Crystal record: Ru4PdGa5 (P4/mmm)

This crystal was built from Ru4AuGa5 (P4/mmm) by replacing Au by Pt, then replacing Pt by Pd.

Method
r2SCAN: meta-GGA DFT (our DFT code), gave the structure
HSE06: hybrid DFT (our DFT code), relaxed for itself
PBEsol: plane-wave DFT (our DFT code), relaxed for itself
PET-MAD-S 1.6: machine-learned potential, relaxed for itself

Computing times, on virtual CPUs of a shared AMD EPYC server
Method | k-points | One run
r2SCAN (our DFT code) | 10×10×2 | 55 s on 1 CPU
r2SCAN (VASP) | 10×10×2 | not given
PBEsol (our DFT code) | 10×10×2 | 36 s on 1 CPU
TM (VASP) | 10×10×2 | not given
r2SCAN+SOC (our DFT code) | 10×10×2 | 61 s on 2 CPUs
HSE06 (our DFT code) | 10×10×2 | 37 s on 6 CPUs
PET-MAD-S 1.6 | n/a | under 1 s on 1 CPU
PBEsol+DMFT (w2dynamics) | 12×12×2 | not given
One run is the wall time to compute the 10-atom cell from scratch, at fixed geometry with those k-points, plus any analysis of its bands, orbitals and charges, which differs between methods. DMFT's k-points and times are for primitive cells, which can have fewer atoms, and one run covers its bands and all the iterations of its loop.

HSE06 tends to make a metal's bands too wide and its moments too large, so a GGA is often nearer to measurement. The density of states is a broadened average over interpolated bands, and can be 20% or more from the value at the Fermi level itself.

Properties
Property | r2SCAN | HSE06 | PBEsol | PET-MAD-S 1.6
Formation energy (eV/atom) | −0.408 | −0.553 | −0.393 | −0.420
Volume per atom (Å³) | 13.66 | 13.62 | 13.53 | 13.64
Bulk modulus (GPa) | 208 | 210 | 211 | 177
Density of states at E_F (states/eV per atom) | 0.63 | 0.40 | 0.68 | n/a
Shear modulus (GPa) | 89 | 101 | 87 | 77
Debye temperature from elasticity (K) | 408 | 432 | 403 | 378
Highest phonon at Γ (cm⁻¹) | n/a | 244 | 230 | 229

It has no band gap in r2SCAN, and the states at the Fermi level are mainly Ru d. It has none in HSE06 either. Dynamical mean-field theory (PBEsol+DMFT in w2dynamics; U = 5.1 eV and J = 0.7 eV on Pd d; U = 4.7 eV and J = 0.62 eV on Ru d) describes the paramagnet at 600 K. Such results depend on U and J. The paramagnet is a Fermi liquid. It has a mass enhancement of 1.2 and no large unscreened d moment.

Stability
At 0 K, PBEsol finds no imaginary vibration at the zone centre.

Structure
The crystal is tetragonal (P4/mmm). Its primitive cell in POSCAR format:
Ru4PdGa5
1.0
3.021 0 0
0 3.021 0
0 0 14.9655
Ga Ru Pd
5 4 1
Direct
0.5 0.5 0.5
0.5 0.5 0.1082
0.5 0.5 0.8918
0.5 0.5 0.3018
0.5 0.5 0.6982
0 0 0.2001
0 0 0.7999
0 0 0.4004
0 0 0.5996
0 0 0